Relaxed structures: Ru

In pure Ru, a fraction x of the Ru atoms was replaced by Ni. Every composition used one cell of 8 atoms, and the atoms and the lattice relaxed.

Ru (P63/mmc), relaxed in vdW-DF3-opt1 (Quantum ESPRESSO):
{"group": "P6_3/mmc", "cell": {"a": 2.702, "c": 4.257}, "sites": [["Ru", "2d", "1/3", "2/3", 0.75]]}

NiRu7 (P-6m2), relaxed in PBEsol (VASP):
{"group": "P-6m2", "cell": {"a": 5.341, "c": 4.214}, "sites": [["Ni", "1f", "2/3", "1/3", 0.5], ["Ru", "1a", 0, 0, 0], ["Ru", "3j", 0.5052, 0.0104, 0], ["Ru", "3k", 0.1668, 0.3336, 0.5]]}

Ni5Ru3 (Amm2), relaxed in PBEsol (VASP):
{"group": "Amm2", "cell": {"a": 4.107, "b": 5.115, "c": 8.786}, "sites": [["Ni", "2b", 0.5, 0, 0.8329], ["Ni", "4d", 0, 0.2435, 0.9199], ["Ni", "4e", 0.5, 0.2467, 0.5782], ["Ru", "2a", 0, 0, 0.169], ["Ru", "2a", 0, 0, 0.6682], ["Ru", "2b", 0.5, 0, 0.3337]]}

Ni5Ru3 (Amm2), relaxed in vdW-DF3-opt1 (Quantum ESPRESSO):
{"group": "Amm2", "cell": {"a": 4.117, "b": 5.134, "c": 8.806}, "sites": [["Ni", "2a", 0, 0, 0.3331], ["Ni", "4d", 0, 0.2466, 0.0782], ["Ni", "4e", 0.5, 0.2433, 0.4199], ["Ru", "2a", 0, 0, 0.8339], ["Ru", "2b", 0.5, 0, 0.1681], ["Ru", "2b", 0.5, 0, 0.6688]]}

Ni7Ru (P-6m2), spin-polarized, relaxed in PBEsol (VASP):
{"group": "P-6m2", "cell": {"a": 4.965, "c": 4.058}, "sites": [["Ni", "1b", 0, 0, 0.5], ["Ni", "3j", 0.3336, 0.1668, 0], ["Ni", "3k", 0.5016, 0.0031, 0.5], ["Ru", "1c", "1/3", "2/3", 0]]}

Ni (P63/mmc), spin-polarized, relaxed in r2SCAN (VASP):
{"group": "P6_3/mmc", "cell": {"a": 2.448, "c": 4.07}, "sites": [["Ni", "2d", "1/3", "2/3", 0.75]]}
